KYCoCl6 (P312)

The starting structure is a calculated one from the Alexandria database (agm005088700).

The geometry is from PBEsol (VASP, 450 eV cutoff) under symmetry constraints. Values from the machine-learned potential PET-OMat-S and r2SCAN (VASP) follow a separate relaxation.

Computing times, on virtual CPUs of a shared Intel Xeon server
Method | k-points | One run
PBEsol (VASP) | 5×5×4 | not given
r2SCAN (VASP) | 5×5×4 | not given
HSE06 (Quantum ESPRESSO) | 3×3×2 | 33 min on 16 CPUs
PET-OMat-S | n/a | under 1 s on 1 CPU
PBEsol+DMFT (w2dynamics) | 6×6×6 | not given
One run is the wall time to compute the 9-atom cell from scratch, at fixed geometry with those k-points, plus any analysis of its bands, orbitals and charges, which differs between methods. DMFT's k-points and times are for primitive cells, which can have fewer atoms, and one run covers its bands and all the iterations of its loop.

PBEsol often misses the gap of magnetic compounds like this one. The spins were started parallel, and another order may lie lower.

The crystal is trigonal (P312). Its primitive cell in fractional coordinates:
a, b, c = 6.496, 6.496, 6.902 Å; α, β, γ = 90°, 90°, 120°
Cl 0.3794 0.0245 0.2924
Cl 0.9755 0.3549 0.2924
Cl 0.6451 0.6206 0.2924
Cl 0.9755 0.6206 0.7076
Cl 0.6451 0.0245 0.7076
Cl 0.3794 0.3549 0.7076
K 0 0 0
Co 0.6667 0.3333 0.5
Y 0.3333 0.6667 0.5

K has 6 Cl at 3.13 Å; Y has 6 Cl at 2.62 Å; Co has 6 Cl at 2.41 Å.

Property | Method and value
Formation energy (eV/atom) | PBEsol gives −1.663, PET-OMat-S gives −1.850
Spin moment per atom (μB) | PBEsol gives 0.33, r2SCAN gives 0.33
Volume per atom (Å³) | PBEsol gives 28.03, PET-OMat-S gives 29.84, r2SCAN gives 28.65
Bulk modulus (GPa) | PBEsol gives 18, PET-OMat-S gives 16
Shear modulus (GPa) | PBEsol gives 7, PET-OMat-S gives 7
Debye temperature from elasticity (K) | PBEsol gives 183, PET-OMat-S gives 182

It has no band gap in PBEsol. The hybrid r2SCANh in the program VASP has no result, as it ends with partly filled bands, in which exact exchange at long range can trap a run. Dynamical mean-field theory (PBEsol+DMFT in w2dynamics; U = 8.1 eV and J = 0.88 eV on Co d; a static U of 4 eV on Cl p) describes the paramagnet at 600 K. Such results depend on U and J. The paramagnet is an insulator, but the Monte Carlo doesn't settle the size of its gap. It has unscreened d moments of up to 2.9 μB.

At 0 K, PBEsol finds no imaginary vibration at the zone centre.